Relaxed structures: Mn2NiAuSb2

Biaxial strain was applied to Mn2NiAuSb2 in the (0001) plane. Positive strain is tensile. Indices refer to the conventional cell of the ordered crystal (R3m). The atoms and the rest of the lattice relaxed, so that the only stress is the imposed one.

Mn2NiAuSb2 (R3m), -1% biaxial strain in the (0001) plane, spin-polarized, relaxed in PBE (VASP):
{"group": "R3m", "cell": {"a": 4.31, "c": 21.864}, "sites": [["Au", "3a", 0, 0, 0.0016], ["Mn", "3a", 0, 0, 0.3833], ["Mn", "3a", 0, 0, 0.8709], ["Ni", "3a", 0, 0, 0.4986], ["Sb", "3a", 0, 0, 0.1308], ["Sb", "3a", 0, 0, 0.6149]]}

Mn2NiAuSb2 (R3m), -0.5% biaxial strain in the (0001) plane, spin-polarized, relaxed in PBE (VASP):
{"group": "R3m", "cell": {"a": 4.332, "c": 21.755}, "sites": [["Au", "3a", 0, 0, 0.0015], ["Mn", "3a", 0, 0, 0.3829], ["Mn", "3a", 0, 0, 0.8705], ["Ni", "3a", 0, 0, 0.4986], ["Sb", "3a", 0, 0, 0.1311], ["Sb", "3a", 0, 0, 0.6154]]}

Mn2NiAuSb2 (R3m), +0.5% biaxial strain in the (0001) plane, spin-polarized, relaxed in PBE (VASP):
{"group": "R3m", "cell": {"a": 4.375, "c": 21.554}, "sites": [["Au", "3a", 0, 0, 0.9986], ["Mn", "3a", 0, 0, 0.1303], ["Mn", "3a", 0, 0, 0.618], ["Ni", "3a", 0, 0, 0.5013], ["Sb", "3a", 0, 0, 0.3835], ["Sb", "3a", 0, 0, 0.8683]]}

Mn2NiAuSb2 (R3m), +1% biaxial strain in the (0001) plane, spin-polarized, relaxed in PBE (VASP):
{"group": "R3m", "cell": {"a": 4.397, "c": 21.462}, "sites": [["Au", "3a", 0, 0, 0.0013], ["Mn", "3a", 0, 0, 0.3816], ["Mn", "3a", 0, 0, 0.8694], ["Ni", "3a", 0, 0, 0.4987], ["Sb", "3a", 0, 0, 0.132], ["Sb", "3a", 0, 0, 0.617]]}

Mn2NiAuSb2 (R3m), +1% biaxial strain in the (0001) plane, other dimensions held, spin-polarized, relaxed in PBE (VASP):
{"group": "R3m", "cell": {"a": 4.397, "c": 21.652}, "sites": [["Au", "3a", 0, 0, 0.0014], ["Mn", "3a", 0, 0, 0.382], ["Mn", "3a", 0, 0, 0.8697], ["Ni", "3a", 0, 0, 0.4987], ["Sb", "3a", 0, 0, 0.1317], ["Sb", "3a", 0, 0, 0.6165]]}
